Computed properties of LaPdAg2 (R3m)

LaPdAg2 was derived from LaNiCu2 (R3m) by replacing Ni by Pd, then replacing Cu by Ag.

Our DFT code relaxed the cell in r2SCAN, with our DFT code's soft PAW datasets, plane waves to 500 eV, Gaussian smearing of 0.1 eV. A copy was also relaxed with the hybrid HSE06 (our DFT code), PBEsol (our DFT code) and the machine-learned potential SevenNet-l3i5.

Computing times, on virtual CPUs of a shared AMD EPYC server
Method | k-points | One run
r2SCAN (our DFT code) | 11×11×11 | 84 s on 1 CPU
PBEsol (our DFT code) | 11×11×11 | 48 s on 1 CPU
MN12-L (VASP) | 11×11×11 | not given
r2SCAN+D3(BJ)-ATM (our DFT code) | 11×11×11 | 59 s on 1 CPU
HSE06 (our DFT code) | 9×9×9 | 72 s on 8 CPUs
SevenNet-l3i5 | n/a | under 1 s on 1 CPU
One run is the wall time to compute the 4-atom cell from scratch, at fixed geometry with those k-points, plus any analysis of its bands, orbitals and charges, which differs between methods.

The Fermi velocity is from interpolated bands, which at times puts it 10 to 20% too low. HSE06 tends to make a metal's bands too wide and its moments too large, so a GGA is often nearer to measurement. The density of states is a broadened average over interpolated bands, and can be 20% or more from the value at the Fermi level itself.

Property | r2SCAN | HSE06 | PBEsol | SevenNet-l3i5
Formation energy (eV/atom) | −0.392 | −0.443 | −0.343 | −0.432
Volume per atom (Å³) | 22.46 | 22.78 | 21.60 | 22.65
Bulk modulus (GPa) | n/a | n/a | n/a | 76
Density of states at E_F (states/eV per atom) | 0.46 | 0.40 | 0.53 | n/a
Highest phonon at Γ (cm⁻¹) | 168 | 160 | 178 | 146
Mean Fermi velocity (10⁵ m/s) | 5.4 | 6.4 | 4.9 | n/a

It has no band gap in r2SCAN. It has none in HSE06 either.

At 0 K, r2SCAN finds no imaginary vibration at the zone centre.

{"space_group": "R3m (No. 160, hexagonal axes)", "abc_angstrom": [4.649, 4.649, 14.397], "angles": [90, 90, 120], "sites": [["Pd", "3a", 0, 0, 0.7861], ["Ag", "3a", 0, 0, 0.4916], ["Ag", "3a", 0, 0, 0.2138], ["La", "3a", 0, 0, 0.001]]}